Crystal record: Ni4GeSi3 (Pmc21)

The starting structure is that of NiSi (Pnma), with 1/4 of the Si replaced by Ge in one ordered arrangement.

How was it computed?
PBEsol: plane-wave DFT (VASP), gave the structure
SevenNet-0: machine-learned potential, relaxed for itself

Computing times, on virtual CPUs of a shared server
Method | k-points | One run
PBEsol (VASP) | 9×3×6 | 2.8 min on 4 CPUs
rSCAN (VASP) | 9×3×6 | 4.1 min on 12 CPUs
SevenNet-0 | n/a | under 1 s on 1 CPU
One run is the wall time to compute the 16-atom cell from scratch, at fixed geometry with those k-points, plus any analysis of its bands, orbitals and charges, which differs between methods.

The density of states is a broadened average over interpolated bands, and can be 20% or more from the value at the Fermi level itself. The properties listed below are for a state with no moment on Ni.

What does the calculation predict?
Property | PBEsol | SevenNet-0
Formation energy (eV/atom) | −0.528 | −0.455
Volume per atom (Å³) | 12.14 | 12.56
Bulk modulus (GPa) | n/a | 156
Density of states within 0.4 eV of E_F (states/eV per atom) | 0.28 | n/a

It has no band gap in PBEsol, and the states at the Fermi level are mainly Ni d. The tight-binding model GFN1-xTB has no result, as it relaxes the crystal to another structure.

What is known of its stability?
At 0 K, SevenNet-0 finds no imaginary vibration in a supercell of 64 atoms.

Where are the atoms?
data_Ni4GeSi3
_symmetry_space_group_name_H-M 'Pmc21'
_symmetry_Int_Tables_number 26
_cell_length_a 3.342
_cell_length_b 11.179
_cell_length_c 5.2
_cell_angle_alpha 90
_cell_angle_beta 90
_cell_angle_gamma 90
loop_
_atom_site_label
_atom_site_fract_x
_atom_site_fract_y
_atom_site_fract_z
Si1 0.5 0.0824 0.8165
Si2 0 0.6642 0.1791
Si3 0.5 0.418 0.3179
Ni1 0.5 0.222 0.501
Ni2 0 0.031 0.5119
Ni3 0.5 0.7133 0.4838
Ni4 0 0.4696 0.007
Ge1 0 0.1706 0.1827